Relaxed structures: YSc3InN5

In YSc3InN5, every In atom was replaced by Al or Ga. Each began in the structure of YSc3InN5, and the atoms and the lattice relaxed within its symmetry.

YSc3GaN5 (R3m), relaxed in PBE:
{"group": "R3m", "cell": {"a": 3.232, "c": 39.042}, "sites": [["Ga", "3a", 0, 0, 0.7992], ["N", "3a", 0, 0, 0.102], ["N", "3a", 0, 0, 0.3034], ["N", "3a", 0, 0, 0.4963], ["N", "3a", 0, 0, 0.7031], ["N", "3a", 0, 0, 0.8951], ["Sc", "3a", 0, 0, 0.0034], ["Sc", "3a", 0, 0, 0.1951], ["Sc", "3a", 0, 0, 0.4031], ["Y", "3a", 0, 0, 0.5993]]}

YSc3GaN5 (R3m), relaxed in r2SCAN:
{"group": "R3m", "cell": {"a": 3.215, "c": 38.897}, "sites": [["Ga", "3a", 0, 0, 0.7992], ["N", "3a", 0, 0, 0.1023], ["N", "3a", 0, 0, 0.3035], ["N", "3a", 0, 0, 0.4959], ["N", "3a", 0, 0, 0.7033], ["N", "3a", 0, 0, 0.8949], ["Sc", "3a", 0, 0, 0.0035], ["Sc", "3a", 0, 0, 0.1949], ["Sc", "3a", 0, 0, 0.4033], ["Y", "3a", 0, 0, 0.5992]]}

YSc3GaN5 (R3m), held on the lattice of YSc3InN5, relaxed in PBE:
{"group": "R3m", "cell": {"a": 3.286, "c": 39.887}, "sites": [["Ga", "3a", 0, 0, 0.2008], ["N", "3a", 0, 0, 0.1046], ["N", "3a", 0, 0, 0.2971], ["N", "3a", 0, 0, 0.5034], ["N", "3a", 0, 0, 0.6968], ["N", "3a", 0, 0, 0.8982], ["Sc", "3a", 0, 0, 0.597], ["Sc", "3a", 0, 0, 0.8046], ["Sc", "3a", 0, 0, 0.9968], ["Y", "3a", 0, 0, 0.4006]]}

YSc3GaN5 (R3m), held on the lattice of YSc3InN5, relaxed in r2SCAN:
{"group": "R3m", "cell": {"a": 3.27, "c": 39.736}, "sites": [["Ga", "3a", 0, 0, 0.2008], ["N", "3a", 0, 0, 0.1048], ["N", "3a", 0, 0, 0.2969], ["N", "3a", 0, 0, 0.5038], ["N", "3a", 0, 0, 0.6967], ["N", "3a", 0, 0, 0.8979], ["Sc", "3a", 0, 0, 0.5968], ["Sc", "3a", 0, 0, 0.8048], ["Sc", "3a", 0, 0, 0.9967], ["Y", "3a", 0, 0, 0.4007]]}
